Relaxed structures: MoN

Hydrostatic pressure was applied to MoN. The atoms and the lattice relaxed at each pressure.

MoN (P63/mmc), relaxed in optB86b-vdW (VASP):
{"group": "P6_3/mmc", "cell": {"a": 2.849, "c": 11.384}, "sites": [["Mo", "2a", 0, 0, 0], ["Mo", "2b", 0, 0, 0.25], ["N", "4f", "1/3", "2/3", 0.1292]]}

MoN (P63/mmc), relaxed in mBEEF (VASP):
{"group": "P6_3/mmc", "cell": {"a": 2.835, "c": 11.338}, "sites": [["Mo", "2a", 0, 0, 0], ["Mo", "2b", 0, 0, 0.25], ["N", "4f", "1/3", "2/3", 0.1301]]}

MoN (P63/mmc), relaxed in TPSS (VASP):
{"group": "P6_3/mmc", "cell": {"a": 2.855, "c": 11.452}, "sites": [["Mo", "2a", 0, 0, 0], ["Mo", "2b", 0, 0, 0.25], ["N", "4f", "1/3", "2/3", 0.1293]]}

MoN (P63/mmc), at 1.5 GPa, relaxed in r2SCAN (our DFT code):
{"group": "P6_3/mmc", "cell": {"a": 2.842, "c": 11.377}, "sites": [["Mo", "2a", 0, 0, 0], ["Mo", "2b", 0, 0, 0.25], ["N", "4f", "1/3", "2/3", 0.1299]]}

MoN (P63/mmc), at 1.5 GPa, relaxed in PBEsol (our DFT code):
{"group": "P6_3/mmc", "cell": {"a": 2.828, "c": 11.286}, "sites": [["Mo", "2a", 0, 0, 0], ["Mo", "2b", 0, 0, 0.25], ["N", "4f", "1/3", "2/3", 0.129]]}

MoN (P63/mmc), at 1.5 GPa, relaxed in TPSS (VASP):
{"group": "P6_3/mmc", "cell": {"a": 2.851, "c": 11.44}, "sites": [["Mo", "2a", 0, 0, 0], ["Mo", "2b", 0, 0, 0.25], ["N", "4f", "1/3", "2/3", 0.1292]]}

MoN (P63/mmc), at 1.5 GPa, relaxed in HSE06 (our DFT code):
{"group": "P6_3/mmc", "cell": {"a": 2.82, "c": 11.301}, "sites": [["Mo", "2a", 0, 0, 0], ["Mo", "2b", 0, 0, 0.25], ["N", "4f", "1/3", "2/3", 0.1307]]}

MoN (P63/mmc), at 3 GPa, relaxed in r2SCAN (our DFT code):
{"group": "P6_3/mmc", "cell": {"a": 2.838, "c": 11.365}, "sites": [["Mo", "2a", 0, 0, 0], ["Mo", "2b", 0, 0, 0.25], ["N", "4f", "1/3", "2/3", 0.1299]]}

MoN (P63/mmc), at 3 GPa, relaxed in PBEsol (our DFT code):
{"group": "P6_3/mmc", "cell": {"a": 2.824, "c": 11.274}, "sites": [["Mo", "2a", 0, 0, 0], ["Mo", "2b", 0, 0, 0.25], ["N", "4f", "1/3", "2/3", 0.1289]]}

MoN (P63/mmc), at 3 GPa, relaxed in TPSS (VASP):
{"group": "P6_3/mmc", "cell": {"a": 2.847, "c": 11.428}, "sites": [["Mo", "2a", 0, 0, 0], ["Mo", "2b", 0, 0, 0.25], ["N", "4f", "1/3", "2/3", 0.1292]]}

MoN (P63/mmc), at 3 GPa, relaxed in HSE06 (our DFT code):
{"group": "P6_3/mmc", "cell": {"a": 2.817, "c": 11.289}, "sites": [["Mo", "2a", 0, 0, 0], ["Mo", "2b", 0, 0, 0.25], ["N", "4f", "1/3", "2/3", 0.1306]]}

MoN (P63/mmc), at 4.5 GPa, relaxed in r2SCAN (our DFT code):
{"group": "P6_3/mmc", "cell": {"a": 2.834, "c": 11.353}, "sites": [["Mo", "2a", 0, 0, 0], ["Mo", "2b", 0, 0, 0.25], ["N", "4f", "1/3", "2/3", 0.1298]]}

MoN (P63/mmc), at 4.5 GPa, relaxed in PBEsol (our DFT code):
{"group": "P6_3/mmc", "cell": {"a": 2.82, "c": 11.263}, "sites": [["Mo", "2a", 0, 0, 0], ["Mo", "2b", 0, 0, 0.25], ["N", "4f", "1/3", "2/3", 0.1289]]}

MoN (P63/mmc), at 4.5 GPa, relaxed in TPSS (VASP):
{"group": "P6_3/mmc", "cell": {"a": 2.843, "c": 11.416}, "sites": [["Mo", "2a", 0, 0, 0], ["Mo", "2b", 0, 0, 0.25], ["N", "4f", "1/3", "2/3", 0.1292]]}

MoN (P63/mmc), at 4.5 GPa, relaxed in HSE06 (our DFT code):
{"group": "P6_3/mmc", "cell": {"a": 2.813, "c": 11.278}, "sites": [["Mo", "2a", 0, 0, 0], ["Mo", "2b", 0, 0, 0.25], ["N", "4f", "1/3", "2/3", 0.1306]]}

MoN (P63/mmc), at 6 GPa, relaxed in r2SCAN (our DFT code):
{"group": "P6_3/mmc", "cell": {"a": 2.83, "c": 11.341}, "sites": [["Mo", "2a", 0, 0, 0], ["Mo", "2b", 0, 0, 0.25], ["N", "4f", "1/3", "2/3", 0.1298]]}

MoN (P63/mmc), at 6 GPa, relaxed in PBEsol (our DFT code):
{"group": "P6_3/mmc", "cell": {"a": 2.816, "c": 11.252}, "sites": [["Mo", "2a", 0, 0, 0], ["Mo", "2b", 0, 0, 0.25], ["N", "4f", "1/3", "2/3", 0.1289]]}

MoN (P63/mmc), at 6 GPa, relaxed in optB86b-vdW (VASP):
{"group": "P6_3/mmc", "cell": {"a": 2.832, "c": 11.336}, "sites": [["Mo", "2a", 0, 0, 0], ["Mo", "2b", 0, 0, 0.25], ["N", "4f", "1/3", "2/3", 0.129]]}

MoN (P63/mmc), at 6 GPa, relaxed in mBEEF (VASP):
{"group": "P6_3/mmc", "cell": {"a": 2.819, "c": 11.29}, "sites": [["Mo", "2a", 0, 0, 0], ["Mo", "2b", 0, 0, 0.25], ["N", "4f", "1/3", "2/3", 0.1299]]}

MoN (P63/mmc), at 6 GPa, relaxed in TPSS (VASP):
{"group": "P6_3/mmc", "cell": {"a": 2.839, "c": 11.405}, "sites": [["Mo", "2a", 0, 0, 0], ["Mo", "2b", 0, 0, 0.25], ["N", "4f", "1/3", "2/3", 0.1291]]}

MoN (P63/mmc), at 6 GPa, relaxed in HSE06 (our DFT code):
{"group": "P6_3/mmc", "cell": {"a": 2.809, "c": 11.267}, "sites": [["Mo", "2a", 0, 0, 0], ["Mo", "2b", 0, 0, 0.25], ["N", "4f", "1/3", "2/3", 0.1305]]}
